Relaxed structures: WMoS2Se2

One point defect at a time was put into WMoS2Se2: S vacancy (site 1 of 4); S vacancy (site 2 of 4). The perfect cell has 36 atoms. Its lattice was held, and the atoms relaxed.

A neutral S vacancy (site 1 of 4) in WMoS2Se2 (P3m1), 36-atom cell, relaxed in PBE+D3(BJ) (GPAW):
{"group": "P31m", "cell": {"a": 5.564, "c": 24.83}, "sites": [["Mo", "1a", 0, 0, 0.3815], ["Mo", "2b", "1/3", "2/3", 0.3816], ["Mo", "3c", 0, 0.3371, 0.6216], ["S", "1a", 0, 0, 0.193], ["S", "1a", 0, 0, 0.5625], ["S", "2b", "1/3", "2/3", 0.193], ["S", "2b", "1/3", "2/3", 0.5588], ["S", "2b", "1/3", "2/3", 0.6839], ["S", "3c", 0, 0.3329, 0.4431], ["Se", "1a", 0, 0, 0.0615], ["Se", "2b", "1/3", "2/3", 0.0615], ["Se", "3c", 0, 0.3328, 0.8017], ["Se", "3c", 0, 0.3335, 0.9395], ["Se", "3c", 0, 0.3335, 0.3127], ["W", "1a", 0, 0, 0.8708], ["W", "2b", "1/3", "2/3", 0.8706], ["W", "3c", 0, 0.3333, 0.1308]]}

A neutral S vacancy (site 2 of 4) in WMoS2Se2 (P3m1), 36-atom cell, relaxed in PBE+D3(BJ) (GPAW):
{"group": "P31m", "cell": {"a": 5.564, "c": 24.83}, "sites": [["Mo", "1a", 0, 0, 0.3817], ["Mo", "2b", "1/3", "2/3", 0.3817], ["Mo", "3c", 0, 0.3374, 0.6209], ["S", "1a", 0, 0, 0.1933], ["S", "1a", 0, 0, 0.6799], ["S", "2b", "1/3", "2/3", 0.1933], ["S", "2b", "1/3", "2/3", 0.5586], ["S", "2b", "1/3", "2/3", 0.6837], ["S", "3c", 0, 0.3331, 0.4434], ["Se", "1a", 0, 0, 0.0619], ["Se", "2b", "1/3", "2/3", 0.0619], ["Se", "3c", 0, 0.3329, 0.8022], ["Se", "3c", 0, 0.3333, 0.3129], ["Se", "3c", 0, 0.3335, 0.94], ["W", "1a", 0, 0, 0.8713], ["W", "2b", "1/3", "2/3", 0.8711], ["W", "3c", 0, 0.3333, 0.1312]]}
